SrRu2Ga2 (I4/mmm)

This crystal was modelled from SrRu2Ge2 (I4/mmm) by replacing Ge by Ga.

Structure relaxed by r2SCAN in our DFT code. Also run on that structure: the hybrid HSE06 (our DFT code). Relaxed separately: PBEsol (our DFT code) and the machine-learned potential MACE-MPA-0.

Computing times, on virtual CPUs of a shared AMD EPYC server
Method | k-points | One run
r2SCAN (our DFT code) | 10×10×10 | 55 s on 1 CPU
r2SCAN (VASP) | 10×10×10 | not given
PBEsol (our DFT code) | 10×10×10 | 35 s on 1 CPU
TM (VASP) | 10×10×10 | not given
MS2 (VASP) | 10×10×10 | not given
HSE06 (our DFT code) | 8×8×8 | 71 s on 6 CPUs
MACE-MPA-0 | n/a | under 1 s on 1 CPU
PBEsol+DMFT (w2dynamics) | 8×8×8 | not given
One run is the wall time to compute the 5-atom cell from scratch, at fixed geometry with those k-points, plus any analysis of its bands, orbitals and charges, which differs between methods. DMFT's k-points and times are for primitive cells, which can have fewer atoms, and one run covers its bands and all the iterations of its loop.

A machine-learned potential finds that this structure, once disturbed, distorts and gains at least 22 meV per atom. HSE06 tends to make a metal's bands too wide and its moments too large, so a GGA is often nearer to measurement. The density of states is a broadened average over interpolated bands, and can be 20% or more from the value at the Fermi level itself.

The crystal is tetragonal (I4/mmm). Its primitive cell in extended XYZ format, in Å:
5
Lattice="-4.2147 0 0 0 4.2147 0 2.1073 -2.1073 -5.3982" pbc="T T T"
Ga -2.107 2.107 -1.393
Ga 0 0 -4.005
Sr 0 0 0
Ru -2.107 0 -2.699
Ru 0 2.107 -2.699

Property | r2SCAN | HSE06 | PBEsol | MACE-MPA-0
Formation energy (eV/atom) | −0.244 | n/a | −0.172 | −0.223
Volume per atom (Å³) | 19.18 | n/a | 18.60 | 20.27
Density of states at E_F (states/eV per atom) | 1.02 | 0.86 | 1.01 | n/a

It has no band gap in r2SCAN, and the states at the Fermi level are mainly Ru d. It has none in HSE06 either. Dynamical mean-field theory (PBEsol+DMFT in w2dynamics; U = 4.7 eV and J = 0.62 eV on Ru d) describes the paramagnet at 600 K. Such results depend on U and J. The paramagnet is a Fermi liquid. It has a mass enhancement of 1.3 and no large unscreened d moment.

At 0 K, PBEsol finds a vibration that is very soft or unstable.